Relaxed structures: Pt

Hydrostatic pressure was applied to Pt. The atoms and the lattice relaxed at each pressure.

Pt (Fm-3m), at 2.5 GPa, relaxed in PBEsol (VASP):
{"group": "Fm-3m", "cell": {"a": 3.906}, "sites": [["Pt", "4a", 0, 0, 0]]}

Pt (Fm-3m), at 2.5 GPa, relaxed in LDA (GPAW):
{"group": "Fm-3m", "cell": {"a": 3.878}, "sites": [["Pt", "4a", 0, 0, 0]]}

Pt (Fm-3m), at 2.5 GPa, relaxed in r2SCAN (VASP):
{"group": "Fm-3m", "cell": {"a": 3.932}, "sites": [["Pt", "4a", 0, 0, 0]]}

Pt (Fm-3m), at 2.5 GPa, relaxed in PBE (CP2K):
{"group": "Fm-3m", "cell": {"a": 3.961}, "sites": [["Pt", "4a", 0, 0, 0]]}

Pt (Fm-3m), at 5 GPa, relaxed in PBEsol (VASP):
{"group": "Fm-3m", "cell": {"a": 3.895}, "sites": [["Pt", "4a", 0, 0, 0]]}

Pt (Fm-3m), at 5 GPa, relaxed in LDA (GPAW):
{"group": "Fm-3m", "cell": {"a": 3.868}, "sites": [["Pt", "4a", 0, 0, 0]]}

Pt (Fm-3m), at 5 GPa, relaxed in PBE (CP2K):
{"group": "Fm-3m", "cell": {"a": 3.949}, "sites": [["Pt", "4a", 0, 0, 0]]}

Pt (Fm-3m), at 10 GPa, relaxed in PBEsol (VASP):
{"group": "Fm-3m", "cell": {"a": 3.875}, "sites": [["Pt", "4a", 0, 0, 0]]}

Pt (Fm-3m), at 10 GPa, relaxed in LDA (GPAW):
{"group": "Fm-3m", "cell": {"a": 3.849}, "sites": [["Pt", "4a", 0, 0, 0]]}

Pt (Fm-3m), at 10 GPa, relaxed in PBE (CP2K):
{"group": "Fm-3m", "cell": {"a": 3.926}, "sites": [["Pt", "4a", 0, 0, 0]]}
